Tetragonal LiCoMoO4 from first principles

The starting structure is that of LiZnNbO4 (P4122), with Zn replaced by Co, and Nb replaced by Mo.

VASP relaxed the atoms and the lattice in PBE+U, with PBE PAW potentials (Li_sv, O, Co, Mo_pv), a 520 eV cutoff, Gaussian smearing of 0.05 eV, U = 3.32 eV on Co d, U = 4.38 eV on Mo d and 4×4×3 k-points along the computed cell's own vectors. r2SCAN was run once at that geometry, with no U, from the same starting spins. The spins are collinear and spin–orbit coupling is left out, so no moment has an orbital part. An atom's moment is the part within a sphere round it, so the atoms' moments needn't add up to the cell's. In a test, such moments on V to Ni lay typically 0.2 to 0.4 μB from measured ordered moments. In a test, a search of spin orders like the one below ended with antiparallel spins for three in four known antiferromagnets, and with parallel ones for seven in eight ferromagnets.

Computing times, on virtual CPUs of a shared server
Method | k-points | Work | Runs | Total CPU time
PBE+U (VASP) | 4×4×3 | 1 cell of 28 atoms, relaxed | 8 | 4 h
r2SCAN (VASP) | 4×4×3 | 1 cell of 28 atoms, fixed geometry | 1 | 45 min
A total includes any relaxation, mostly from another method's geometry, and further runs for band edges, spin states, other properties or references, whose cells and meshes can differ.

The PBE+U formation energy is against the pure elements, each relaxed by the same method but with no U on Co or Mo. It includes the fitted corrections of Wang et al. (2021) that the Materials Project uses: −0.687 eV for each O, −1.638 eV for each Co and −3.202 eV for each Mo. In a test on known compounds, such values lay typically 0.05 eV per atom from measured enthalpies, and over 0.18 in one case of ten. It doesn't show whether the crystal is stable against other compounds.

The crystal is tetragonal, P4122 (No. 91), with a = 6.066 Å, c = 8.539 Å. These and the sites are of the conventional cell, and the computed one has 28 atoms.

Element | Site | Position | Spin moment in PBE+U (μB) | Spin moment in r2SCAN (μB)
Li | 4a | 0, 0.7770, 0 | 0.00 | 0.00
O | 8d | 0.0205, 0.2679, 0.2445 | 0.04 | 0.05
O | 8d | 0.2686, 0.5135, 0.0169 | 0.04 | 0.05
Co | 4c | 0.7451, 0.2549, 0.1250 | 2.64 | 2.55
Mo | 4b | 1/2, 0.7734, 0 | −0.87 | −0.78

Property | Method and value
Net spin moment of the 28-atom cell | PBE+U gives 8.00 μB, r2SCAN gives 8.00 μB
Formation energy | PBE+U gives −1.933 eV/atom
Volume | PBE+U gives 11.22 Å³ per atom

In PBE+U the state given has antiparallel spins that don't cancel, and a gap at the computed k-points. Its spins started with sizes of 4 μB on Co and 1 μB on Mo. The crystal was first relaxed from a start with parallel spins, and two other patterns of signs were then tried at that geometry. The lower lay 235 meV per atom of Co or Mo below the first state, so it was relaxed in its turn and is the one given. The first had parallel spins, with a net moment of 16.00 μB for this cell. An order that wasn't tried may lie lower. The relaxation kept the symmetry of the atoms and their starting spins. Any distortions of under 0.02 Å were then averaged out.